Relaxed structures: AgI3

Hydrostatic pressure was applied to AgI3. The atoms and the lattice relaxed at each pressure.

AgI3 (R-3m), relaxed in vdW-DF2 (SIESTA):
{"group": "R-3m", "cell": {"a": 4.662, "c": 28.49}, "sites": [["Ag", "3a", 0, 0, 0], ["I", "3b", 0, 0, 0.5], ["I", "6c", 0, 0, 0.3917]]}

AgI3 (R-3m), at 1.5 GPa, relaxed in r2SCAN (VASP):
{"group": "R-3m", "cell": {"a": 4.359, "c": 27.086}, "sites": [["Ag", "3a", 0, 0, 0], ["I", "3b", 0, 0, 0.5], ["I", "6c", 0, 0, 0.3923]]}

AgI3 (R-3m), at 1.5 GPa, relaxed in PBEsol (VASP):
{"group": "R-3m", "cell": {"a": 4.28, "c": 26.738}, "sites": [["Ag", "3a", 0, 0, 0], ["I", "3b", 0, 0, 0.5], ["I", "6c", 0, 0, 0.3915]]}

AgI3 (R-3m), at 1.5 GPa, relaxed in MS0 (VASP):
{"group": "R-3m", "cell": {"a": 4.365, "c": 26.892}, "sites": [["Ag", "3a", 0, 0, 0], ["I", "3b", 0, 0, 0.5], ["I", "6c", 0, 0, 0.3921]]}

AgI3 (R-3m), at 1.5 GPa, relaxed in HSE06 (VASP):
{"group": "R-3m", "cell": {"a": 4.413, "c": 26.752}, "sites": [["Ag", "3a", 0, 0, 0], ["I", "3b", 0, 0, 0.5], ["I", "6c", 0, 0, 0.3922]]}

AgI3 (R-3m), at 1.5 GPa, relaxed in vdW-DF2 (SIESTA):
{"group": "R-3m", "cell": {"a": 4.463, "c": 28.604}, "sites": [["Ag", "3a", 0, 0, 0], ["I", "3b", 0, 0, 0.5], ["I", "6c", 0, 0, 0.3932]]}

AgI3 (R-3m), at 3 GPa, relaxed in r2SCAN (VASP):
{"group": "R-3m", "cell": {"a": 4.248, "c": 27.107}, "sites": [["Ag", "3a", 0, 0, 0], ["I", "3b", 0, 0, 0.5], ["I", "6c", 0, 0, 0.3931]]}

AgI3 (R-3m), at 3 GPa, relaxed in PBEsol (VASP):
{"group": "R-3m", "cell": {"a": 4.159, "c": 26.896}, "sites": [["Ag", "3a", 0, 0, 0], ["I", "3b", 0, 0, 0.5], ["I", "6c", 0, 0, 0.3926]]}

AgI3 (R-3m), at 3 GPa, relaxed in MS0 (VASP):
{"group": "R-3m", "cell": {"a": 4.253, "c": 26.885}, "sites": [["Ag", "3a", 0, 0, 0], ["I", "3b", 0, 0, 0.5], ["I", "6c", 0, 0, 0.3928]]}

AgI3 (R-3m), at 3 GPa, relaxed in HSE06 (VASP):
{"group": "R-3m", "cell": {"a": 4.285, "c": 26.807}, "sites": [["Ag", "3a", 0, 0, 0], ["I", "3b", 0, 0, 0.5], ["I", "6c", 0, 0, 0.3931]]}

AgI3 (R-3m), at 3 GPa, relaxed in vdW-DF2 (SIESTA):
{"group": "R-3m", "cell": {"a": 4.33, "c": 28.634}, "sites": [["Ag", "3a", 0, 0, 0], ["I", "3b", 0, 0, 0.5], ["I", "6c", 0, 0, 0.3942]]}

AgI3 (R-3m), at 4.5 GPa, relaxed in r2SCAN (VASP):
{"group": "R-3m", "cell": {"a": 4.155, "c": 27.154}, "sites": [["Ag", "3a", 0, 0, 0], ["I", "3b", 0, 0, 0.5], ["I", "6c", 0, 0, 0.3939]]}

AgI3 (R-3m), at 4.5 GPa, relaxed in PBEsol (VASP):
{"group": "R-3m", "cell": {"a": 4.072, "c": 26.951}, "sites": [["Ag", "3a", 0, 0, 0], ["I", "3b", 0, 0, 0.5], ["I", "6c", 0, 0, 0.3935]]}

AgI3 (R-3m), at 4.5 GPa, relaxed in MS0 (VASP):
{"group": "R-3m", "cell": {"a": 4.162, "c": 26.894}, "sites": [["Ag", "3a", 0, 0, 0], ["I", "3b", 0, 0, 0.5], ["I", "6c", 0, 0, 0.3935]]}

AgI3 (R-3m), at 4.5 GPa, relaxed in HSE06 (VASP):
{"group": "R-3m", "cell": {"a": 4.197, "c": 26.779}, "sites": [["Ag", "3a", 0, 0, 0], ["I", "3b", 0, 0, 0.5], ["I", "6c", 0, 0, 0.3938]]}

AgI3 (R-3m), at 4.5 GPa, relaxed in vdW-DF2 (SIESTA):
{"group": "R-3m", "cell": {"a": 4.216, "c": 28.743}, "sites": [["Ag", "3a", 0, 0, 0], ["I", "3b", 0, 0, 0.5], ["I", "6c", 0, 0, 0.3952]]}

AgI3 (R-3m), at 6 GPa, relaxed in r2SCAN (VASP) (doubtful):
{"group": "R-3m", "cell": {"a": 4.069, "c": 27.252}, "sites": [["Ag", "3a", 0, 0, 0], ["I", "3b", 0, 0, 0.5], ["I", "6c", 0, 0, 0.3947]]}

AgI3 (R-3m), at 6 GPa, relaxed in PBEsol (VASP):
{"group": "R-3m", "cell": {"a": 3.956, "c": 27.303}, "sites": [["Ag", "3a", 0, 0, 0], ["I", "3b", 0, 0, 0.5], ["I", "6c", 0, 0, 0.3948]]}

AgI3 (R-3m), at 6 GPa, relaxed in MS0 (VASP):
{"group": "R-3m", "cell": {"a": 4.084, "c": 26.917}, "sites": [["Ag", "3a", 0, 0, 0], ["I", "3b", 0, 0, 0.5], ["I", "6c", 0, 0, 0.3941]]}

AgI3 (R-3m), at 6 GPa, relaxed in HSE06 (VASP):
{"group": "R-3m", "cell": {"a": 4.119, "c": 26.785}, "sites": [["Ag", "3a", 0, 0, 0], ["I", "3b", 0, 0, 0.5], ["I", "6c", 0, 0, 0.3944]]}

AgI3 (R-3m), at 6 GPa, relaxed in vdW-DF2 (SIESTA):
{"group": "R-3m", "cell": {"a": 4.093, "c": 29.073}, "sites": [["Ag", "3a", 0, 0, 0], ["I", "3b", 0, 0, 0.5], ["I", "6c", 0, 0, 0.3963]]}
